Relaxed structures: Ti2N

In Ti2N, every Ti atom was replaced by Zr or Nb. Each began in the structure of Ti2N, and the atoms and the lattice relaxed within its symmetry.

Zr2N (P42/mnm), relaxed in r2SCAN (VASP):
{"group": "P4_2/mnm", "cell": {"a": 5.416, "c": 3.304}, "sites": [["N", "2a", 0, 0, 0], ["Zr", "4f", 0.2036, 0.7964, 0.5]]}

Zr2N (P42/mnm), relaxed in LDA (ABINIT):
{"group": "P4_2/mnm", "cell": {"a": 5.334, "c": 3.253}, "sites": [["N", "2a", 0, 0, 0], ["Zr", "4f", 0.204, 0.796, 0.5]]}

Nb2N (P42/mnm), unstable to distortion according to a learned potential, relaxed in LDA (ABINIT):
{"group": "P4_2/mnm", "cell": {"a": 5.094, "c": 3.053}, "sites": [["N", "2a", 0, 0, 0], ["Nb", "4f", 0.2105, 0.7895, 0.5]]}

Zr2N (P42/mnm), held on the lattice of Ti2N, relaxed in r2SCAN (VASP):
{"group": "P4_2/mnm", "cell": {"a": 4.943, "c": 3.028}, "sites": [["N", "2a", 0, 0, 0], ["Zr", "4f", 0.2075, 0.7925, 0.5]]}

Zr2N (P42/mnm), held on the lattice of Ti2N, relaxed in PBEsol (VASP):
{"group": "P4_2/mnm", "cell": {"a": 4.904, "c": 3.004}, "sites": [["N", "2a", 0, 0, 0], ["Zr", "4f", 0.2077, 0.7923, 0.5]]}

Zr2N (P42/mnm), held on the lattice of Ti2N, relaxed in LDA (ABINIT):
{"group": "P4_2/mnm", "cell": {"a": 4.863, "c": 2.98}, "sites": [["N", "2a", 0, 0, 0], ["Zr", "4f", 0.2079, 0.7921, 0.5]]}
